Hexagonal Ru4HgPb from first principles

The starting structure is that of Ni2Ga (P6_3/mmc), with Ga replaced by equal parts of Hg and Pb and Ni replaced by Ru in one ordered arrangement.

We optimised the atoms and lattice with plane-wave PBEsol in VASP, keeping the symmetry. We then ran SCAN (VASP) on the result. For comparison we relaxed it with the machine-learned potential MACE-MPA-0.

Computing times, on virtual CPUs of a shared server
Method | k-points | One run
PBEsol (VASP) | 9×9×7 | 2.6 min on 2 CPUs
SCAN (VASP) | 9×9×7 | 15 min on 1 CPU
MACE-MPA-0 | n/a | under 1 s on 1 CPU
One run is the wall time to compute the 6-atom cell from scratch, at fixed geometry with those k-points, plus any analysis of its bands, orbitals and charges, which differs between methods.

A machine-learned potential finds that this structure, once disturbed, distorts and gains at least 200 meV per atom. Bulk Ru4HgPb was computed with parallel spins. At its relaxed geometry under PBEsol, the lower of two antiparallel starts ends within 15 meV per magnetic atom, so the true order is left open.

The crystal is hexagonal (P-6m2). Its primitive cell in JSON:
{"lattice_angstrom": [[4.5703, 0.0, 0.0], [-2.2851, 3.958, 0.0], [0.0, 0.0, 5.366]], "species": ["Ru", "Ru", "Ru", "Ru", "Hg", "Pb"], "fractional": [[0.6667, 0.3333, 0.7301], [0.3333, 0.6667, 0.0], [0.0, 0.0, 0.5], [0.6667, 0.3333, 0.2699], [0.3333, 0.6667, 0.5], [0.0, 0.0, 0.0]]}

Formation energy (eV/atom): PBEsol gives 0.743, MACE-MPA-0 gives 0.736
Spin moment per atom (μB): PBEsol gives 0.36, SCAN gives 0.70
Volume per atom (Å³): PBEsol gives 16.18, MACE-MPA-0 gives 16.46
Bulk modulus (GPa): MACE-MPA-0 gives 189

It has no band gap in PBEsol, and the states at the Fermi level are mainly Ru d. With 12×12×9 k-points in place of 9×9×7, PBEsol gives a spin moment per atom of 0.39 μB.

At 0 K, MACE-MPA-0 finds it unstable, with imaginary vibration at the zone centre (down to 63i cm⁻¹). In PBEsol it is unstable against its elements.